Crystal record: Ir6Te3S (R3)

Ir6Te3S was derived from Pt3Te2 (R32) by replacing Pt by Ir, then replacing 25% of the Te by S in an ordered pattern.

Method
Structure relaxed by r2SCAN in the program VASP. Also run on that structure: OFR2 (VASP). Relaxed separately: PBEsol (VASP) and the machine-learned potential PET-OMAD-S.

Computing times, on virtual CPUs of a shared Intel Xeon server
Method | k-points | One run
r2SCAN (VASP) | 6×6×6 | not given
r2SCAN (GPAW) | 6×6×6 | 5 min on 8 CPUs
PBEsol (VASP) | 6×6×6 | not given
OFR2 (VASP) | 6×6×6 | not given
PET-OMAD-S | n/a | under 1 s on 1 CPU
One run is the wall time to compute the 10-atom cell from scratch, at fixed geometry with those k-points, plus any analysis of its bands, orbitals and charges, which differs between methods.

A machine-learned potential finds that this structure, once disturbed, distorts and gains at least 51 meV per atom. The formation energy's elemental references include the S8 molecule. OFR2 is an orbital-free form of r2SCAN, made for metals, which takes the density's Laplacian in place of the kinetic energy density. The density of states is a broadened average over interpolated bands, and can be 20% or more from the value at the Fermi level itself.

Structure
data_Ir6Te3S
_symmetry_space_group_name_H-M 'R3'
_symmetry_Int_Tables_number 146
_cell_length_a 6.475
_cell_length_b 6.475
_cell_length_c 15.76
_cell_angle_alpha 90
_cell_angle_beta 90
_cell_angle_gamma 120
loop_
_atom_site_label
_atom_site_fract_x
_atom_site_fract_y
_atom_site_fract_z
S1 0 0 0.8748
Te1 0 0 0.367
Te2 0 0 0.6335
Te3 0 0 0.1376
Ir1 0.0613 0.6413 0.1653
Ir2 0.665 0.09 0.3304

Properties
Formation energy (eV/atom): r2SCAN gives 0.187, PBEsol gives 0.242, PET-OMAD-S gives 0.294
Volume per atom (Å³): r2SCAN gives 19.08, PBEsol gives 18.70, PET-OMAD-S gives 18.91
Density of states within 0.4 eV of E_F (states/eV per atom): r2SCAN gives 0.70, PBEsol gives 0.78, OFR2 gives 0.76

It has no band gap in r2SCAN, and the states at the Fermi level are mainly Ir d.

Stability
At 0 K, PET-OMAD-S finds it unstable against strain. In r2SCAN it is unstable against its elements.